Relaxed structures: MnFe2Co

Films of MnFe2Co with (11-20) faces were cut to different thicknesses. Each has the bulk's composition, and bare surfaces. The in-plane lattice was held at the bulk's, and all atoms relaxed.

MnFe2Co (P-6m2), spin-polarized, relaxed in PBEsol:
{"group": "P-6m2", "cell": {"a": 2.44, "c": 7.764}, "sites": [["Co", "1f", "2/3", "1/3", 0.5], ["Fe", "2h", "1/3", "2/3", 0.2467], ["Mn", "1e", "2/3", "1/3", 0]]}

MnFe2Co (P-6m2), spin-polarized, relaxed in r2SCAN (doubtful):
{"group": "P-6m2", "cell": {"a": 2.576, "c": 8.666}, "sites": [["Co", "1f", "2/3", "1/3", 0.5], ["Fe", "2h", "1/3", "2/3", 0.2534], ["Mn", "1e", "2/3", "1/3", 0]]}

The (11-20) surface of MnFe2Co (P-6m2), 4.9 Å film, spin-polarized, relaxed in PBEsol:
16
Lattice="7.7647 0 0 0 4.2257 0 0 0 16.6593" pbc="T T F"
Mn 0 3.169 6.09
Fe 1.931 1.056 6.373
Fe 5.833 1.056 6.373
Co 3.882 3.169 6.422
Co 3.882 1.056 7.588
Fe 1.942 3.169 7.617
Fe 5.822 3.169 7.617
Mn 0 1.056 7.696
Fe 1.942 1.056 9.042
Fe 5.822 1.056 9.042
Mn 0 3.169 8.964
Co 3.882 3.169 9.071
Co 3.882 1.056 10.237
Fe 1.931 3.169 10.287
Fe 5.833 3.169 10.287
Mn 0 1.056 10.569

The (11-20) surface of MnFe2Co (P-6m2), 4.9 Å film, spin-polarized, relaxed in r2SCAN (doubtful):
16
Lattice="8.6626 0 0 0 4.4614 0 0 0 16.6593" pbc="T T F"
Mn 0 3.346 6.074
Fe 2.297 1.115 6.465
Fe 6.366 1.115 6.465
Co 4.331 3.346 6.634
Mn 0 1.115 7.59
Co 4.331 1.115 7.623
Fe 2.185 3.346 7.634
Fe 6.478 3.346 7.634
Fe 2.185 1.115 9.025
Fe 6.478 1.115 9.025
Co 4.331 3.346 9.036
Mn 0 3.346 9.069
Co 4.331 1.115 10.025
Fe 2.297 3.346 10.194
Fe 6.366 3.346 10.194
Mn 0 1.115 10.585

The (11-20) surface of MnFe2Co (P-6m2), 6.1 Å film, spin-polarized, relaxed in PBEsol (doubtful):
20
Lattice="7.7647 0 0 0 4.2257 0 0 0 17.8791" pbc="T T F"
Fe 2.045 0.761 6.499
Fe 5.72 0.761 6.499
Co 3.882 3.431 6.525
Mn 0 3.498 6.478
Mn 0 1.359 7.677
Co 3.882 1.378 7.709
Fe 1.919 2.869 7.696
Fe 5.845 2.869 7.696
Fe 1.886 0.699 8.94
Fe 5.879 0.699 8.94
Mn 0 3.5 8.94
Co 3.882 3.505 8.94
Mn 0 1.359 10.202
Co 3.882 1.378 10.17
Fe 1.919 2.869 10.183
Fe 5.845 2.869 10.183
Fe 2.045 0.761 11.38
Fe 5.72 0.761 11.38
Co 3.882 3.431 11.354
Mn 0 3.498 11.401

The (11-20) surface of MnFe2Co (P-6m2), 6.1 Å film, spin-polarized, relaxed in r2SCAN (doubtful):
20
Lattice="8.6626 0 0 0 4.4614 0 0 0 17.8791" pbc="T T F"
Mn 0 3.55 6.034
Fe 2.316 0.884 6.423
Fe 6.347 0.884 6.423
Co 4.331 3.616 6.554
Mn 0 1.417 7.522
Co 4.331 1.237 7.623
Fe 2.184 3.128 7.591
Fe 6.478 3.128 7.591
Fe 2.222 0.943 8.94
Fe 6.441 0.943 8.94
Co 4.331 3.378 8.94
Mn 0 3.663 8.94
Co 4.331 1.237 10.256
Fe 2.184 3.128 10.289
Fe 6.478 3.128 10.289
Mn 0 1.417 10.357
Co 4.331 3.616 11.325
Fe 2.316 0.884 11.456
Fe 6.347 0.884 11.456
Mn 0 3.55 11.846

The (11-20) surface of MnFe2Co (P-6m2), 7.3 Å film, spin-polarized, relaxed in PBEsol (doubtful):
24
Lattice="7.7647 0 0 0 4.2257 0 0 0 19.0989" pbc="T T F"
Fe 2.048 0.757 6.504
Fe 5.717 0.757 6.504
Co 3.882 3.424 6.544
Mn 0 3.502 6.495
Mn 0 1.367 7.652
Co 3.882 1.381 7.724
Fe 1.902 2.861 7.716
Fe 5.863 2.861 7.716
Fe 1.901 0.701 8.946
Fe 5.863 0.701 8.946
Co 3.882 3.516 8.935
Mn 0 3.524 8.952
Mn 0 1.412 10.147
Co 3.882 1.403 10.164
Fe 1.901 2.814 10.153
Fe 5.863 2.814 10.153
Fe 1.902 0.748 11.382
Fe 5.863 0.748 11.382
Mn 0 3.48 11.447
Co 3.882 3.494 11.375
Co 3.882 1.311 12.554
Mn 0 1.389 12.604
Fe 2.048 2.87 12.595
Fe 5.717 2.87 12.595

The (11-20) surface of MnFe2Co (P-6m2), 7.3 Å film, spin-polarized, relaxed in r2SCAN (doubtful):
24
Lattice="8.6626 0 0 0 4.4614 0 0 0 19.0989" pbc="T T F"
Mn 0 3.585 5.921
Fe 2.318 0.894 6.355
Fe 6.344 0.894 6.355
Co 4.331 3.534 6.528
Mn 0 1.432 7.404
Fe 2.164 3.136 7.521
Fe 6.498 3.136 7.521
Co 4.331 1.18 7.553
Mn 0 3.711 8.838
Fe 2.256 0.981 8.896
Fe 6.406 0.981 8.896
Co 4.331 3.305 8.905
Co 4.331 1.074 10.194
Fe 2.256 3.212 10.203
Fe 6.406 3.212 10.203
Mn 0 1.48 10.261
Co 4.331 3.411 11.546
Fe 2.164 0.905 11.578
Fe 6.498 0.905 11.578
Mn 0 3.663 11.695
Co 4.331 1.303 12.571
Fe 2.318 3.124 12.744
Fe 6.344 3.124 12.744
Mn 0 1.354 13.178
